Relaxed structures: SbNbTe4

Hydrostatic pressure was applied to SbNbTe4. The atoms and the lattice relaxed at each pressure.

SbNbTe4 (P-6m2), relaxed in PBE+D3(BJ):
{"group": "P-6m2", "cell": {"a": 3.684, "c": 14.153}, "sites": [["Nb", "1a", 0, 0, 0], ["Sb", "1d", "1/3", "2/3", 0.5], ["Te", "2g", 0, 0, 0.3477], ["Te", "2h", "1/3", "2/3", 0.1286]]}

SbNbTe4 (P-6m2), at 1 GPa, relaxed in PBE+D3(BJ):
{"group": "P-6m2", "cell": {"a": 3.634, "c": 14.068}, "sites": [["Nb", "1a", 0, 0, 0], ["Sb", "1d", "1/3", "2/3", 0.5], ["Te", "2g", 0, 0, 0.3441], ["Te", "2h", "1/3", "2/3", 0.1304]]}

SbNbTe4 (P-6m2), at 2 GPa, relaxed in PBE+D3(BJ):
{"group": "P-6m2", "cell": {"a": 3.605, "c": 13.963}, "sites": [["Nb", "1a", 0, 0, 0], ["Sb", "1d", "1/3", "2/3", 0.5], ["Te", "2g", 0, 0, 0.3423], ["Te", "2h", "1/3", "2/3", 0.1319]]}

SbNbTe4 (P-6m2), at 4 GPa, relaxed in PBE+D3(BJ):
{"group": "P-6m2", "cell": {"a": 3.556, "c": 13.812}, "sites": [["Nb", "1a", 0, 0, 0], ["Sb", "1d", "1/3", "2/3", 0.5], ["Te", "2g", 0, 0, 0.3395], ["Te", "2h", "1/3", "2/3", 0.1342]]}
